Relaxed structures: Fe7Mn3

In Fe7Mn3, every Fe atom was replaced by Al, Ru or W. Each began in the structure of Fe7Mn3, and the atoms and the lattice relaxed within its symmetry.

Al7Mn3 (P3m1), spin-polarized, relaxed in PBEsol (Quantum ESPRESSO):
{"group": "P3m1", "cell": {"a": 2.72, "c": 21.738}, "sites": [["Al", "1b", "1/3", "2/3", 0.2395], ["Al", "1b", "1/3", "2/3", 0.4641], ["Al", "1b", "1/3", "2/3", 0.6465], ["Al", "1b", "1/3", "2/3", 0.865], ["Al", "1c", "2/3", "1/3", 0.128], ["Al", "1c", "2/3", "1/3", 0.3529], ["Al", "1c", "2/3", "1/3", 0.7554], ["Mn", "1b", "1/3", "2/3", 0.0361], ["Mn", "1c", "2/3", "1/3", 0.5557], ["Mn", "1c", "2/3", "1/3", 0.9568]]}

Ru7Mn3 (P3m1), relaxed in PBEsol (Quantum ESPRESSO):
{"group": "P3m1", "cell": {"a": 2.645, "c": 20.646}, "sites": [["Mn", "1b", "1/3", "2/3", 0.0447], ["Mn", "1c", "2/3", "1/3", 0.5513], ["Mn", "1c", "2/3", "1/3", 0.9539], ["Ru", "1b", "1/3", "2/3", 0.2462], ["Ru", "1b", "1/3", "2/3", 0.4548], ["Ru", "1b", "1/3", "2/3", 0.6478], ["Ru", "1b", "1/3", "2/3", 0.857], ["Ru", "1c", "2/3", "1/3", 0.1417], ["Ru", "1c", "2/3", "1/3", 0.3498], ["Ru", "1c", "2/3", "1/3", 0.7527]]}

Ru7Mn3 (P3m1), held on the lattice of Fe7Mn3, relaxed in r2SCAN (VASP):
{"group": "P3m1", "cell": {"a": 2.444, "c": 19.385}, "sites": [["Mn", "1b", "1/3", "2/3", 0.0432], ["Mn", "1c", "2/3", "1/3", 0.5516], ["Mn", "1c", "2/3", "1/3", 0.9551], ["Ru", "1b", "1/3", "2/3", 0.2451], ["Ru", "1b", "1/3", "2/3", 0.4556], ["Ru", "1b", "1/3", "2/3", 0.6477], ["Ru", "1b", "1/3", "2/3", 0.8586], ["Ru", "1c", "2/3", "1/3", 0.1399], ["Ru", "1c", "2/3", "1/3", 0.3499], ["Ru", "1c", "2/3", "1/3", 0.7533]]}

Ru7Mn3 (P3m1), held on the lattice of Fe7Mn3, relaxed in PBEsol (Quantum ESPRESSO):
{"group": "P3m1", "cell": {"a": 2.436, "c": 19.339}, "sites": [["Mn", "1b", "1/3", "2/3", 0.0435], ["Mn", "1c", "2/3", "1/3", 0.5516], ["Mn", "1c", "2/3", "1/3", 0.9549], ["Ru", "1b", "1/3", "2/3", 0.2453], ["Ru", "1b", "1/3", "2/3", 0.4554], ["Ru", "1b", "1/3", "2/3", 0.6477], ["Ru", "1b", "1/3", "2/3", 0.8583], ["Ru", "1c", "2/3", "1/3", 0.1402], ["Ru", "1c", "2/3", "1/3", 0.3499], ["Ru", "1c", "2/3", "1/3", 0.7532]]}
